Relaxed structures: Ni8GeSi7

A uniaxial stress strained Ni8GeSi7 along [001]. Positive strain is tensile. Indices refer to the conventional cell of the ordered crystal (Pm). The atoms and the rest of the lattice relaxed, so that the only stress is the imposed one.

Ni8GeSi7 (Pm), +1.2% uniaxial strain along [001], relaxed in PBE:
{"group": "Pm", "cell": {"a": 5.231, "b": 3.334, "c": 11.439, "beta": 90.02}, "sites": [["Ge", "1b", 0.3167, 0.5, 0.9587], ["Ni", "1a", 0.0084, 0, 0.4065], ["Ni", "1a", 0.5082, 0, 0.3457], ["Ni", "1a", 0.5132, 0, 0.8393], ["Ni", "1a", 0.9961, 0, 0.9024], ["Ni", "1b", 0.4928, 0.5, 0.6535], ["Ni", "1b", 0.4949, 0.5, 0.1592], ["Ni", "1b", 0.988, 0.5, 0.0989], ["Ni", "1b", 0.9938, 0.5, 0.5935], ["Si", "1a", 0.1811, 0, 0.2122], ["Si", "1a", 0.1812, 0, 0.7083], ["Si", "1a", 0.6808, 0, 0.5397], ["Si", "1a", 0.6844, 0, 0.043], ["Si", "1b", 0.3209, 0.5, 0.4597], ["Si", "1b", 0.8191, 0.5, 0.7867], ["Si", "1b", 0.8205, 0.5, 0.2927]]}

Ni8GeSi7 (Pm), +2.4% uniaxial strain along [001], relaxed in PBE:
{"group": "Pm", "cell": {"a": 5.271, "b": 3.279, "c": 11.575, "beta": 90.01}, "sites": [["Ge", "1b", 0.3157, 0.5, 0.9604], ["Ni", "1a", 0.0075, 0, 0.4062], ["Ni", "1a", 0.5074, 0, 0.346], ["Ni", "1a", 0.5127, 0, 0.8394], ["Ni", "1a", 0.9948, 0, 0.902], ["Ni", "1b", 0.4936, 0.5, 0.6532], ["Ni", "1b", 0.4959, 0.5, 0.1589], ["Ni", "1b", 0.9888, 0.5, 0.0992], ["Ni", "1b", 0.9945, 0.5, 0.5938], ["Si", "1a", 0.182, 0, 0.71], ["Si", "1a", 0.1821, 0, 0.214], ["Si", "1a", 0.6816, 0, 0.538], ["Si", "1a", 0.6851, 0, 0.0412], ["Si", "1b", 0.3201, 0.5, 0.4615], ["Si", "1b", 0.8184, 0.5, 0.785], ["Si", "1b", 0.8198, 0.5, 0.2909]]}

Ni8GeSi7 (Pm), +3.6% uniaxial strain along [001], relaxed in PBE:
{"group": "Pm", "cell": {"a": 5.334, "b": 3.203, "c": 11.71, "beta": 90.01}, "sites": [["Ge", "1b", 0.3144, 0.5, 0.0376], ["Ni", "1a", 0.0066, 0, 0.5941], ["Ni", "1a", 0.5064, 0, 0.6536], ["Ni", "1a", 0.5123, 0, 0.1604], ["Ni", "1a", 0.9931, 0, 0.0984], ["Ni", "1b", 0.4947, 0.5, 0.347], ["Ni", "1b", 0.4972, 0.5, 0.8413], ["Ni", "1b", 0.9895, 0.5, 0.9005], ["Ni", "1b", 0.9954, 0.5, 0.4058], ["Si", "1a", 0.1832, 0, 0.2879], ["Si", "1a", 0.1833, 0, 0.7841], ["Si", "1a", 0.6827, 0, 0.4639], ["Si", "1a", 0.6859, 0, 0.9608], ["Si", "1b", 0.319, 0.5, 0.5364], ["Si", "1b", 0.8174, 0.5, 0.217], ["Si", "1b", 0.8188, 0.5, 0.7111]]}

Ni8GeSi7 (Pm), +3.6% uniaxial strain along [001], other dimensions held, relaxed in PBE:
{"group": "Pm", "cell": {"a": 5.233, "b": 3.356, "c": 11.71, "beta": 90.04}, "sites": [["Ge", "1b", 0.3149, 0.5, 0.9597], ["Ni", "1a", 0.007, 0, 0.4053], ["Ni", "1a", 0.507, 0, 0.3472], ["Ni", "1a", 0.5111, 0, 0.8402], ["Ni", "1a", 0.9948, 0, 0.9003], ["Ni", "1b", 0.4937, 0.5, 0.652], ["Ni", "1b", 0.4965, 0.5, 0.1581], ["Ni", "1b", 0.9898, 0.5, 0.1009], ["Ni", "1b", 0.9947, 0.5, 0.5947], ["Si", "1a", 0.1825, 0, 0.7087], ["Si", "1a", 0.1834, 0, 0.2134], ["Si", "1a", 0.6824, 0, 0.5389], ["Si", "1a", 0.6877, 0, 0.0423], ["Si", "1b", 0.3189, 0.5, 0.4606], ["Si", "1b", 0.8167, 0.5, 0.7857], ["Si", "1b", 0.8188, 0.5, 0.292]]}
